Relaxed structures: Co3Cu4

Films of Co3Cu4 with (11-20) faces were cut to different thicknesses. Each has the bulk's composition, and bare surfaces. Indices refer to the conventional cell of the ordered crystal (R3m). On the cubic axes of the simpler crystal in which Co and Cu aren't told apart, (11-20) is of the type {110}. The in-plane lattice was held at the bulk's, and all atoms relaxed.

Co3Cu4 (R3m), spin-polarized, relaxed in r2SCAN:
{"group": "R3m", "cell": {"a": 2.492, "c": 43.625}, "sites": [["Co", "3a", 0, 0, 0.2859], ["Co", "3a", 0, 0, 0.4273], ["Co", "3a", 0, 0, 0.716], ["Cu", "3a", 0, 0, 0.0008], ["Cu", "3a", 0, 0, 0.1421], ["Cu", "3a", 0, 0, 0.5712], ["Cu", "3a", 0, 0, 0.8566]]}

The (11-20) surface of Co3Cu4 (R3m), 3.7 Å film, spin-polarized, relaxed in r2SCAN:
21
Lattice="14.6127 0.0075 0 -0.4272 4.2953 0 0 0 15.4772" pbc="T T F"
Cu 8.216 1.528 6.514
Cu 14.379 2.1 6.526
Cu 6.004 2.804 6.51
Cu 3.783 4.064 6.522
Co 10.445 0.294 6.637
Co 12.115 3.311 6.638
Co 2.013 0.958 6.67
Cu 6.218 0.66 7.739
Co 12.389 1.137 7.739
Cu 4.053 1.934 7.739
Co 10.186 2.477 7.739
Co 1.782 3.104 7.739
Cu 7.951 3.67 7.739
Cu 14.164 4.24 7.739
Co 10.445 0.294 8.84
Co 2.013 0.958 8.807
Co 12.115 3.311 8.84
Cu 8.216 1.528 8.963
Cu 14.379 2.1 8.951
Cu 6.004 2.804 8.967
Cu 3.783 4.064 8.955

The (11-20) surface of Co3Cu4 (R3m), 3.7 Å film, spin-polarized, relaxed in PBEsol:
21
Lattice="14.4502 0 0 -0.4247 4.2696 0 0 0 15.4772" pbc="T T F"
Cu 8.153 1.52 6.524
Cu 14.212 2.106 6.531
Cu 5.939 2.77 6.518
Cu 3.714 4.006 6.53
Co 10.348 0.261 6.634
Co 11.981 3.339 6.631
Co 1.972 0.94 6.674
Cu 6.15 0.634 7.739
Co 12.216 1.168 7.739
Cu 3.99 1.894 7.739
Co 10.126 2.442 7.739
Co 1.734 3.069 7.739
Cu 7.888 3.645 7.739
Cu 13.989 4.231 7.739
Co 10.348 0.261 8.843
Co 1.972 0.94 8.804
Co 11.981 3.339 8.847
Cu 14.212 2.106 8.947
Cu 3.714 4.006 8.947
Cu 8.153 1.52 8.953
Cu 5.939 2.77 8.96

The (11-20) surface of Co3Cu4 (R3m), 5.0 Å film, spin-polarized, relaxed in r2SCAN:
28
Lattice="14.6127 0.0075 0 -0.4272 4.2953 0 0 0 16.7158" pbc="T T F"
Cu 8.207 1.524 6.535
Cu 5.997 2.764 6.534
Cu 3.788 4 6.546
Cu 14.395 2.177 6.555
Co 10.431 0.322 6.704
Co 1.983 0.93 6.66
Co 12.151 3.343 6.703
Cu 14.594 0.023 7.683
Cu 6.213 0.616 7.664
Co 12.352 1.205 7.672
Cu 4.032 1.858 7.656
Co 10.21 2.466 7.671
Co 1.808 3.093 7.701
Cu 7.964 3.659 7.673
Co 10.424 0.318 9.045
Co 2.021 0.946 9.015
Cu 8.178 1.512 9.043
Cu 14.38 2.171 9.033
Co 12.139 3.353 9.044
Cu 6 2.763 9.052
Cu 3.818 4.005 9.06
Co 12.364 1.196 10.013
Co 10.217 2.469 10.012
Co 1.769 3.078 10.056
Cu 14.608 0.029 10.161
Cu 6.211 0.616 10.182
Cu 4.002 1.852 10.17
Cu 7.993 3.672 10.18

The (11-20) surface of Co3Cu4 (R3m), 5.0 Å film, spin-polarized, relaxed in PBEsol:
28
Lattice="14.4502 0 0 -0.4247 4.2696 0 0 0 16.7158" pbc="T T F"
Cu 8.153 1.505 6.531
Cu 5.938 2.763 6.527
Cu 3.717 4.013 6.535
Cu 14.207 2.117 6.552
Co 10.353 0.263 6.674
Co 1.96 0.951 6.727
Co 11.98 3.337 6.68
Cu 6.149 0.627 7.662
Co 12.208 1.193 7.693
Cu 3.975 1.898 7.674
Co 10.12 2.407 7.696
Co 1.759 3.076 7.697
Cu 7.9 3.626 7.677
Cu 13.997 4.246 7.682
Co 10.333 0.272 9.02
Co 1.972 0.941 9.019
Cu 8.112 1.491 9.039
Cu 14.209 2.111 9.034
Co 11.996 3.328 9.023
Cu 3.763 4.033 9.041
Cu 5.937 2.762 9.054
Co 12.193 1.202 10.036
Co 10.141 2.398 10.042
Co 1.748 3.086 9.989
Cu 6.15 0.628 10.189
Cu 3.929 1.879 10.181
Cu 7.94 3.64 10.184
Cu 13.995 4.252 10.164

The (11-20) surface of Co3Cu4 (R3m), 6.2 Å film, spin-polarized, relaxed in r2SCAN:
35
Lattice="14.6127 0.0075 0 -0.4272 4.2953 0 0 0 17.9545" pbc="T T F"
Cu 8.221 1.545 6.514
Cu 14.373 2.146 6.543
Cu 6.004 2.775 6.511
Cu 3.788 4.008 6.513
Co 10.485 0.343 6.645
Co 1.962 0.923 6.651
Co 12.092 3.316 6.653
Cu 6.223 0.626 7.672
Co 12.367 1.198 7.729
Cu 4.025 1.867 7.672
Co 10.199 2.466 7.725
Co 1.813 3.091 7.725
Cu 7.984 3.681 7.675
Cu 14.151 4.287 7.697
Co 10.444 0.296 8.977
Co 2.002 0.955 8.977
Cu 8.196 1.516 8.977
Cu 14.391 2.156 8.977
Cu 6.007 2.773 8.977
Co 12.119 3.352 8.977
Cu 3.817 4.025 8.977
Co 12.367 1.198 10.226
Co 10.199 2.466 10.23
Co 1.813 3.091 10.23
Cu 6.223 0.626 10.283
Cu 4.025 1.867 10.283
Cu 7.984 3.681 10.279
Cu 14.151 4.287 10.257
Co 10.485 0.343 11.309
Co 1.962 0.923 11.304
Co 12.092 3.316 11.301
Cu 8.221 1.545 11.441
Cu 14.373 2.146 11.412
Cu 6.004 2.775 11.443
Cu 3.788 4.008 11.441

The (11-20) surface of Co3Cu4 (R3m), 6.2 Å film, spin-polarized, relaxed in PBEsol:
35
Lattice="14.4502 0 0 -0.4247 4.2696 0 0 0 17.9545" pbc="T T F"
Cu 8.167 1.524 6.52
Cu 14.201 2.112 6.542
Cu 5.939 2.766 6.511
Cu 3.706 3.999 6.526
Co 10.359 0.268 6.656
Co 1.952 0.94 6.72
Co 11.979 3.335 6.659
Cu 6.152 0.63 7.676
Co 12.196 1.188 7.727
Cu 3.969 1.887 7.684
Co 10.143 2.422 7.723
Co 1.747 3.067 7.74
Cu 7.91 3.638 7.687
Cu 13.99 4.241 7.694
Co 10.338 0.272 8.977
Co 1.971 0.94 8.977
Cu 8.131 1.498 8.977
Cu 14.217 2.115 8.977
Cu 5.937 2.765 8.977
Co 11.996 3.338 8.977
Cu 3.738 4.025 8.977
Co 12.196 1.188 10.227
Co 10.143 2.422 10.231
Co 1.747 3.067 10.215
Cu 6.152 0.63 10.278
Cu 3.969 1.887 10.27
Cu 7.91 3.638 10.268
Cu 13.99 4.241 10.261
Co 1.952 0.94 11.234
Co 10.359 0.268 11.298
Co 11.979 3.335 11.295
Cu 8.167 1.524 11.435
Cu 14.201 2.112 11.413
Cu 5.939 2.766 11.443
Cu 3.706 3.999 11.429
